Relaxed structures: NiCuZn2

The amount of Co in strained NiCuZn2 was varied, by putting it in place of one Cu atom in cells of 32 and 16 atoms. In each cell the atoms and the lattice normal to the strained plane relaxed.

NiCuZn2 (Pmmm), under -2.4% of biaxial strain in the (010) plane ({001} on the underlying tetragonal axes), relaxed in r2SCAN:
{"group": "Pmmm", "cell": {"a": 2.633, "b": 3.425, "c": 5.303}, "sites": [["Cu", "1a", 0, 0, 0], ["Ni", "1c", 0, 0, 0.5], ["Zn", "2t", 0.5, 0.5, 0.257]]}

Co substituting for Cu in NiCuZn2 (Pmmm), under -2.4% of biaxial strain in the (010) plane ({001} on the underlying tetragonal axes), 12.5% Co, relaxed in PBE:
{"group": "Fmmm", "cell": {"a": 10.533, "b": 10.607, "c": 14.178}, "sites": [["Co", "4a", 0, 0, 0], ["Cu", "4b", 0, 0, 0.5], ["Cu", "8d", 0.25, 0, 0.25], ["Cu", "8g", 0.248, 0, 0.5], ["Cu", "8i", 0, 0, 0.2493], ["Ni", "8c", 0, 0.25, 0.25], ["Ni", "8e", 0.25, 0.25, 0], ["Ni", "8f", 0.25, 0.25, 0.25], ["Ni", "8h", 0, 0.2476, 0.5], ["Zn", "32p", 0.1236, 0.1267, 0.1224], ["Zn", "32p", 0.1253, 0.1293, 0.3741]]}

Co substituting for Cu in NiCuZn2 (Pmmm), under -2.4% of biaxial strain in the (010) plane ({001} on the underlying tetragonal axes), 12.5% Co, relaxed in r2SCAN:
{"group": "Fmmm", "cell": {"a": 10.533, "b": 10.607, "c": 13.65}, "sites": [["Co", "4a", 0, 0, 0], ["Cu", "4b", 0, 0, 0.5], ["Cu", "8d", 0.25, 0, 0.25], ["Cu", "8g", 0.248, 0, 0.5], ["Cu", "8i", 0, 0, 0.2491], ["Ni", "8c", 0, 0.25, 0.25], ["Ni", "8e", 0.25, 0.25, 0], ["Ni", "8f", 0.25, 0.25, 0.25], ["Ni", "8h", 0, 0.2475, 0.5], ["Zn", "32p", 0.1237, 0.1268, 0.1225], ["Zn", "32p", 0.1253, 0.1292, 0.374]]}

Co substituting for Cu in NiCuZn2 (Pmmm), under -2.4% of biaxial strain in the (010) plane ({001} on the underlying tetragonal axes), 25% Co, relaxed in PBE:
{"group": "Fmmm", "cell": {"a": 7.048, "b": 10.533, "c": 10.607}, "sites": [["Co", "4a", 0, 0, 0], ["Cu", "4b", 0, 0, 0.5], ["Cu", "8h", 0, 0.2486, 0.5], ["Ni", "8c", 0, 0.25, 0.25], ["Ni", "8i", 0, 0, 0.2531], ["Zn", "32p", 0.2449, 0.1236, 0.1273]]}

Co substituting for Cu in NiCuZn2 (Pmmm), under -2.4% of biaxial strain in the (010) plane ({001} on the underlying tetragonal axes), 25% Co, relaxed in r2SCAN:
{"group": "Fmmm", "cell": {"a": 6.791, "b": 10.533, "c": 10.607}, "sites": [["Co", "4a", 0, 0, 0], ["Cu", "4b", 0, 0, 0.5], ["Cu", "8h", 0, 0.2487, 0.5], ["Ni", "8c", 0, 0.25, 0.25], ["Ni", "8i", 0, 0, 0.2528], ["Zn", "32p", 0.2452, 0.1237, 0.1274]]}
